Relaxed structures: CdHgTe2

Biaxial strain was applied to CdHgTe2 in the (0001) plane. Positive strain is tensile. The atoms and the rest of the lattice relaxed, so that the only stress is the imposed one.

CdHgTe2 (P3m1), +0.5% biaxial strain in the (0001) plane, relaxed in PBEsol (VASP):
{"group": "P3m1", "cell": {"a": 4.619, "c": 7.504}, "sites": [["Cd", "1b", "1/3", "2/3", 0.4987], ["Hg", "1a", 0, 0, 0.9996], ["Te", "1a", 0, 0, 0.3766], ["Te", "1b", "1/3", "2/3", 0.8751]]}

CdHgTe2 (P3m1), +1% biaxial strain in the (0001) plane, relaxed in PBEsol (VASP):
{"group": "P3m1", "cell": {"a": 4.642, "c": 7.475}, "sites": [["Cd", "1b", "1/3", "2/3", 0.4978], ["Hg", "1a", 0, 0, 0.9986], ["Te", "1a", 0, 0, 0.3776], ["Te", "1b", "1/3", "2/3", 0.876]]}

CdHgTe2 (P3m1), +1.5% biaxial strain in the (0001) plane, relaxed in PBEsol (VASP):
{"group": "P3m1", "cell": {"a": 4.665, "c": 7.446}, "sites": [["Cd", "1b", "1/3", "2/3", 0.4969], ["Hg", "1a", 0, 0, 0.9976], ["Te", "1a", 0, 0, 0.3785], ["Te", "1b", "1/3", "2/3", 0.8769]]}

CdHgTe2 (P3m1), +1.5% biaxial strain in the (0001) plane, other dimensions held, relaxed in PBEsol (VASP):
{"group": "P3m1", "cell": {"a": 4.665, "c": 7.533}, "sites": [["Cd", "1b", "1/3", "2/3", 0.4982], ["Hg", "1a", 0, 0, 0.9989], ["Te", "1a", 0, 0, 0.3771], ["Te", "1b", "1/3", "2/3", 0.8758]]}
